Relaxed structures from a DFT study of Zr on Si's site in GeSi (F-43m); ordered model, neutral, Zr relaxed off the site

They can include metastable forms, forms that only their symmetry keeps from distorting, and reference structures, such as a clean host or a free molecule. Many lattices were held, and may come from another functional.

A supercell with the defect (32 Ge, 31 Si and 1 Zr atoms), relaxed in r2SCAN:
64
Lattice="0 11.1066 0 -11.1066 0 0 0 0 11.1066" pbc="T T T"
Ge -2.746 2.753 0.027
Ge -11.081 5.524 0.027
Ge -8.312 8.325 0.004
Ge -5.547 11.091 0.004
Zr -10.263 1.935 0.844
Si -4.168 1.383 1.396
Si -6.856 4.233 1.412
Si -9.711 6.947 1.396
Si -4.194 6.973 1.4
Si -1.455 9.635 1.412
Si -7.038 9.817 1.4
Si -1.384 4.162 1.455
Ge -8.581 0.252 2.527
Ge -5.547 2.776 2.795
Ge -8.325 5.563 2.782
Ge -2.802 5.581 2.794
Ge -11.104 8.326 2.795
Ge -5.61 8.388 2.752
Ge -2.785 11.104 2.782
Ge -0.063 2.842 3.058
Si -7.038 1.379 4.069
Si -9.707 9.817 4.069
Si -4.166 4.167 4.183
Si -1.389 6.945 4.183
Si -6.948 6.973 4.159
Si -4.195 9.727 4.159
Si -1.455 1.367 4.251
Si -9.695 4.233 4.251
Ge -5.61 0.027 5.498
Ge -5.56 5.574 5.547
Ge -2.796 8.339 5.547
Ge -8.355 8.388 5.498
Ge -8.312 2.775 5.56
Ge -2.802 2.783 5.598
Ge -0.005 5.581 5.598
Ge -11.103 11.091 5.56
Si -9.711 1.383 6.939
Si -4.194 1.38 6.913
Si -6.924 4.167 6.941
Si -4.162 6.941 6.945
Si -9.708 6.973 6.913
Si -6.949 9.727 6.913
Si -1.389 9.703 6.941
Si -1.375 4.154 6.973
Ge -5.509 2.783 8.305
Ge -2.77 5.549 8.337
Ge -8.313 5.581 8.305
Ge -5.56 8.339 8.312
Ge -0.005 8.288 8.305
Ge -8.325 11.104 8.323
Ge -2.803 11.092 8.305
Ge -11.081 2.752 8.362
Si -1.384 1.325 9.723
Si -6.856 1.367 9.652
Si -9.653 4.162 9.724
Si -4.134 4.153 9.732
Si -6.925 6.945 9.718
Si -1.375 6.913 9.732
Si -9.695 9.635 9.653
Si -4.166 9.703 9.718
Ge -8.05 2.842 11.044
Ge -0.064 10.829 11.044
Ge -5.509 5.581 11.102
Ge -2.802 8.288 11.103

A supercell with the defect (108 Ge, 107 Si and 1 Zr atoms), relaxed in r2SCAN:
216
Lattice="0 16.6599 0 -16.6599 0 0 0 0 16.6599" pbc="T T T"
Ge -8.326 2.777 0
Ge -2.748 2.75 0.026
Ge -16.633 5.525 0.026
Ge -5.54 5.544 0.006
Ge -13.879 8.333 0.001
Ge -2.766 8.317 0.006
Ge 0 11.103 0
Ge -5.555 16.656 0.001
Zr -15.788 1.904 0.872
Si -9.722 1.393 1.384
Si -4.168 1.377 1.4
Si -12.398 4.245 1.407
Si -6.94 4.164 1.391
Si -15.261 6.944 1.4
Si -4.167 6.943 1.397
Si -9.684 6.975 1.395
Si -12.494 9.723 1.391
Si -6.952 9.728 1.393
Si -1.388 9.716 1.391
Si -15.277 12.498 1.384
Si -9.748 12.524 1.386
Si -4.199 12.46 1.395
Si -1.469 15.173 1.407
Si -6.947 15.27 1.391
Si -12.588 15.364 1.391
Si -1.371 4.147 1.452
Ge -14.119 0.236 2.54
Ge -11.161 13.939 2.746
Ge -8.337 0.003 2.773
Ge -11.098 2.779 2.789
Ge -5.555 2.775 2.781
Ge -13.875 5.56 2.784
Ge -8.324 5.558 2.779
Ge -2.783 5.56 2.8
Ge -16.658 8.333 2.781
Ge -11.102 8.339 2.778
Ge -5.56 8.337 2.781
Ge -13.886 11.115 2.773
Ge -8.35 11.127 2.771
Ge -2.781 11.101 2.779
Ge -5.562 13.879 2.778
Ge -0.002 13.876 2.789
Ge -2.783 16.652 2.784
Ge -0.061 2.838 3.071
Si -12.588 1.385 4.072
Si -15.269 15.364 4.072
Si -6.947 1.386 4.166
Si -9.711 4.168 4.171
Si -4.176 4.162 4.179
Si -12.489 6.95 4.172
Si -6.945 6.948 4.171
Si -1.386 6.952 4.179
Si -15.27 9.723 4.166
Si -9.726 9.734 4.166
Si -4.172 9.721 4.171
Si -12.509 12.524 4.151
Si -6.958 12.502 4.166
Si -1.392 12.487 4.171
Si -9.748 15.285 4.151
Si -4.174 15.265 4.172
Si -1.469 1.369 4.263
Si -15.253 4.245 4.263
Ge -11.161 0.03 5.498
Ge -11.118 11.13 5.541
Ge -13.913 13.939 5.498
Ge -8.352 13.896 5.541
Ge -5.562 -0.001 5.557
Ge -13.87 2.779 5.561
Ge -8.328 2.779 5.557
Ge -2.832 2.781 5.611
Ge -11.103 5.556 5.556
Ge -5.559 5.561 5.56
Ge -0.004 5.609 5.611
Ge -13.881 8.339 5.557
Ge -8.336 8.341 5.551
Ge -2.784 8.336 5.56
Ge -5.564 11.113 5.551
Ge -0.002 11.105 5.557
Ge -2.778 13.88 5.556
Ge -0.002 16.647 5.561
Si -15.277 1.393 6.939
Si -9.748 1.39 6.912
Si -12.49 4.168 6.949
Si -6.942 4.166 6.949
Si -9.719 6.949 6.941
Si -4.165 6.941 6.95
Si -12.495 9.734 6.935
Si -6.945 9.721 6.943
Si -1.39 9.718 6.949
Si -15.274 12.524 6.912
Si -9.726 12.502 6.935
Si -4.173 12.495 6.941
Si -12.509 15.285 6.913
Si -6.958 15.271 6.935
Si -1.392 15.266 6.949
Si -4.199 1.382 6.977
Si -1.393 4.169 6.955
Si -15.266 6.975 6.977
Ge -13.886 0.003 8.322
Ge -8.35 0.006 8.309
Ge -11.102 2.779 8.331
Ge 0 2.777 8.333
Ge -13.88 5.558 8.335
Ge -8.33 5.56 8.329
Ge -2.777 5.555 8.343
Ge -11.108 8.341 8.323
Ge -5.555 8.332 8.331
Ge -13.888 11.127 8.309
Ge -8.335 11.112 8.324
Ge -2.783 11.107 8.329
Ge -11.118 13.896 8.307
Ge -5.564 13.885 8.323
Ge -0.002 13.88 8.331
Ge -2.781 16.657 8.335
Ge -5.565 2.781 8.35
Ge -0.003 8.342 8.35
Si -12.494 1.386 9.714
Si -6.952 1.383 9.708
Si -1.388 1.386 9.721
Si -15.27 4.164 9.721
Si -9.711 4.166 9.718
Si -4.16 4.161 9.732
Si -12.49 6.948 9.716
Si -6.939 6.941 9.722
Si -1.385 6.936 9.732
Si -15.267 9.728 9.708
Si -9.718 9.721 9.715
Si -4.165 9.715 9.722
Si -12.495 12.502 9.702
Si -6.945 12.494 9.715
Si -1.39 12.487 9.718
Si -15.27 15.27 9.714
Si -9.726 15.271 9.702
Si -4.172 15.266 9.716
Ge -11.102 -0.001 11.097
Ge -13.879 2.775 11.104
Ge -8.309 2.781 11.094
Ge -2.766 2.771 11.119
Ge -16.653 5.544 11.119
Ge -11.099 5.561 11.101
Ge -5.548 5.553 11.112
Ge -13.879 8.337 11.099
Ge -8.328 8.332 11.104
Ge -2.776 8.325 11.112
Ge -11.108 11.113 11.095
Ge -5.555 11.105 11.104
Ge -0.003 11.086 11.094
Ge -13.881 13.879 11.097
Ge -8.336 13.885 11.095
Ge -2.784 13.877 11.101
Ge -16.658 16.656 11.104
Ge -5.56 16.656 11.099
Si -15.261 1.377 12.492
Si -9.684 1.382 12.461
Si -4.167 1.38 12.494
Si -1.374 4.15 12.52
Si -12.481 4.162 12.484
Si -6.928 4.161 12.501
Si -15.263 6.943 12.494
Si -9.711 6.941 12.496
Si -4.158 6.934 12.502
Si -12.49 9.721 12.488
Si -6.939 9.715 12.496
Si -1.385 9.704 12.501
Si -15.266 12.46 12.461
Si -9.719 12.495 12.488
Si -4.165 12.487 12.496
Si -12.489 15.265 12.487
Si -6.945 15.266 12.488
Si -1.386 15.257 12.484
Ge -11.048 2.781 13.828
Ge -0.004 13.826 13.828
Ge -16.633 2.75 13.911
Ge -5.54 2.771 13.893
Ge -2.767 5.544 13.892
Ge -13.859 5.56 13.876
Ge -8.317 5.555 13.882
Ge -16.653 8.317 13.893
Ge -11.099 8.336 13.876
Ge -5.548 8.325 13.883
Ge -13.88 11.101 13.878
Ge -8.33 11.107 13.876
Ge -2.777 11.094 13.882
Ge -11.103 13.88 13.881
Ge -5.559 13.877 13.876
Ge -2.783 16.637 13.876
Ge -13.875 16.652 13.876
Ge -8.324 16.657 13.878
Si -12.398 1.369 15.191
Si -15.253 15.173 15.191
Si -1.371 1.325 15.289
Si -6.94 1.386 15.272
Si -15.209 4.147 15.289
Si -4.141 4.15 15.287
Si -9.705 4.169 15.268
Si -6.928 6.936 15.275
Si -1.374 6.917 15.287
Si -12.481 6.952 15.275
Si -15.27 9.716 15.272
Si -9.711 9.718 15.271
Si -4.16 9.704 15.275
Si -12.49 12.487 15.269
Si -6.942 12.487 15.271
Si -1.393 12.481 15.268
Si -9.711 15.266 15.269
Si -4.176 15.257 15.275
Ge -13.589 2.838 16.598
Ge -0.061 16.366 16.598
Ge -11.048 5.609 16.656
Ge -8.309 8.342 16.656
Ge -11.102 11.105 16.657
Ge -5.565 11.086 16.656
Ge -2.832 13.826 16.656
Ge -13.87 13.876 16.657
Ge -8.328 13.88 16.657
Ge -11.098 16.647 16.657

A supercell with the defect (32 Ge, 31 Si and 1 Zr atoms), relaxed in HSE06 with r2SCAN's correction to the forces for the k-mesh:
64
Lattice="0 11.0927 0 -11.0927 0 0 0 0 11.0927" pbc="T T T"
Ge -2.74 2.747 0.026
Ge -11.064 5.514 0.026
Ge -8.299 8.314 0.002
Ge -5.539 11.074 0.003
Zr -10.26 1.938 0.835
Si -4.164 1.379 1.394
Si -6.847 4.226 1.413
Si -9.7 6.936 1.394
Si -4.189 6.962 1.398
Si -1.455 9.619 1.413
Si -7.034 9.805 1.4
Si -1.38 4.152 1.454
Ge -8.58 0.258 2.514
Ge -5.603 8.378 2.747
Ge -5.539 2.77 2.791
Ge -8.314 5.557 2.777
Ge -2.797 5.572 2.79
Ge -11.089 8.313 2.792
Ge -2.782 11.089 2.777
Ge -0.056 2.831 3.056
Si -7.034 1.373 4.06
Si -9.694 9.804 4.062
Si -1.455 1.359 4.247
Si -9.68 4.227 4.247
Si -4.161 4.158 4.179
Si -1.387 6.932 4.179
Si -6.939 6.961 4.154
Si -4.19 9.712 4.154
Ge -5.604 0.026 5.487
Ge -5.551 5.566 5.539
Ge -2.791 8.327 5.539
Ge -8.343 8.378 5.488
Ge -8.299 2.77 5.552
Ge -2.796 2.778 5.59
Ge -0.004 5.571 5.591
Ge -11.088 11.074 5.552
Si -9.7 1.379 6.929
Si -4.189 1.375 6.904
Si -6.916 4.159 6.934
Si -4.157 6.929 6.937
Si -9.695 6.962 6.904
Si -6.94 9.712 6.904
Si -1.387 9.687 6.934
Si -1.373 4.144 6.966
Ge -5.5 2.778 8.294
Ge -2.765 5.54 8.325
Ge -8.301 5.573 8.293
Ge -5.552 8.326 8.3
Ge -0.004 8.275 8.294
Ge -8.314 11.089 8.309
Ge -2.798 11.075 8.294
Ge -11.065 2.747 8.351
Si -6.847 1.36 9.639
Si -9.68 9.618 9.638
Si -1.381 1.319 9.713
Si -4.128 4.144 9.721
Si -9.639 4.153 9.713
Si -6.916 6.932 9.707
Si -1.372 6.899 9.722
Si -4.161 9.687 9.707
Ge -8.037 2.833 11.033
Ge -0.057 10.81 11.034
Ge -5.5 5.571 11.087
Ge -2.797 8.275 11.087

A supercell with the defect (32 Ge, 31 Si and 1 Zr atoms), relaxed in PBEsol with r2SCAN's correction to the forces for the k-mesh:
64
Lattice="0 11.1205 0 -11.1205 0 0 0 0 11.1205" pbc="T T T"
Ge -2.735 2.747 0.034
Ge -11.086 5.516 0.034
Ge -8.313 8.333 0.01
Ge -5.552 11.094 0.01
Zr -10.36 2.018 0.762
Si -4.173 1.38 1.401
Si -6.858 4.236 1.423
Si -9.721 6.952 1.401
Si -4.208 6.987 1.404
Si -1.457 9.637 1.423
Si -7.077 9.856 1.415
Si -1.375 4.154 1.472
Ge -8.667 0.328 2.452
Ge -5.552 2.77 2.806
Ge -8.332 5.567 2.787
Ge -2.807 5.589 2.796
Ge -11.11 8.333 2.806
Ge -5.631 8.412 2.752
Ge -2.786 11.114 2.787
Ge -0.028 2.809 3.062
Si -7.077 1.365 4.045
Si -9.707 9.856 4.045
Si -4.169 4.169 4.191
Si -1.39 6.948 4.191
Si -6.957 6.982 4.165
Si -4.203 9.736 4.165
Si -1.457 1.357 4.264
Si -9.699 4.236 4.264
Ge -5.631 0.028 5.488
Ge -8.368 8.412 5.488
Ge -8.313 2.77 5.567
Ge -2.8 2.787 5.608
Ge -5.566 5.581 5.554
Ge -0.006 5.581 5.608
Ge -2.8 8.347 5.554
Ge -11.11 11.094 5.567
Si -9.721 1.38 6.949
Si -4.208 1.377 6.914
Si -9.718 6.987 6.914
Si -6.957 9.736 6.918
Si -1.37 4.149 6.993
Si -6.931 4.169 6.953
Si -4.165 6.944 6.957
Si -1.39 9.71 6.953
Ge -5.511 2.787 8.319
Ge -8.323 5.589 8.312
Ge -2.77 5.551 8.349
Ge -5.566 8.347 8.319
Ge -0.006 8.293 8.319
Ge -8.332 11.114 8.333
Ge -2.807 11.104 8.312
Ge -11.086 2.747 8.385
Si -1.375 1.308 9.747
Si -6.858 1.357 9.665
Si -9.65 4.154 9.747
Si -6.931 6.948 9.732
Si -9.699 9.637 9.665
Si -4.169 9.71 9.732
Si -4.129 4.149 9.751
Si -1.37 6.908 9.751
Ge -8.057 2.809 11.092
Ge -5.511 5.581 11.113
Ge -2.8 8.293 11.113
Ge -0.028 10.838 11.092
